Relaxed structures: PdSi

Hydrostatic pressure was applied to PdSi. The atoms and the lattice relaxed at each pressure.

PdSi (Pnma), relaxed in optPBE-vdW (VASP):
{"group": "Pnma", "cell": {"a": 5.655, "b": 3.501, "c": 6.195}, "sites": [["Pd", "4c", 0.0025, 0.25, 0.8084], ["Si", "4c", 0.1781, 0.25, 0.4261]]}

PdSi (Pnma), at 1.5 GPa, relaxed in r2SCAN (VASP):
{"group": "Pnma", "cell": {"a": 5.559, "b": 3.451, "c": 6.115}, "sites": [["Pd", "4c", 0.0033, 0.25, 0.8093], ["Si", "4c", 0.175, 0.25, 0.4275]]}

PdSi (Pnma), at 1.5 GPa, relaxed in optPBE-vdW (VASP):
{"group": "Pnma", "cell": {"a": 5.636, "b": 3.485, "c": 6.179}, "sites": [["Pd", "4c", 0.0031, 0.25, 0.8089], ["Si", "4c", 0.1774, 0.25, 0.4265]]}

PdSi (Pnma), at 3 GPa, relaxed in r2SCAN (VASP):
{"group": "Pnma", "cell": {"a": 5.544, "b": 3.438, "c": 6.101}, "sites": [["Pd", "4c", 0.0038, 0.25, 0.8097], ["Si", "4c", 0.1746, 0.25, 0.4277]]}

PdSi (Pnma), at 3 GPa, relaxed in PBEsol (VASP):
{"group": "Pnma", "cell": {"a": 5.516, "b": 3.428, "c": 6.05}, "sites": [["Pd", "4c", 0.0061, 0.25, 0.8112], ["Si", "4c", 0.1752, 0.25, 0.4258]]}

PdSi (Pnma), at 3 GPa, relaxed in optPBE-vdW (VASP):
{"group": "Pnma", "cell": {"a": 5.618, "b": 3.47, "c": 6.164}, "sites": [["Pd", "4c", 0.0038, 0.25, 0.8093], ["Si", "4c", 0.1768, 0.25, 0.4267]]}

PdSi (Pnma), at 4.5 GPa, relaxed in r2SCAN (VASP):
{"group": "Pnma", "cell": {"a": 5.529, "b": 3.426, "c": 6.089}, "sites": [["Pd", "4c", 0.0043, 0.25, 0.81], ["Si", "4c", 0.1741, 0.25, 0.4278]]}

PdSi (Pnma), at 4.5 GPa, relaxed in PBEsol (VASP):
{"group": "Pnma", "cell": {"a": 5.503, "b": 3.415, "c": 6.039}, "sites": [["Pd", "4c", 0.0065, 0.25, 0.8115], ["Si", "4c", 0.1747, 0.25, 0.426]]}

PdSi (Pnma), at 4.5 GPa, relaxed in optPBE-vdW (VASP):
{"group": "Pnma", "cell": {"a": 5.601, "b": 3.456, "c": 6.15}, "sites": [["Pd", "4c", 0.0043, 0.25, 0.8097], ["Si", "4c", 0.1762, 0.25, 0.427]]}
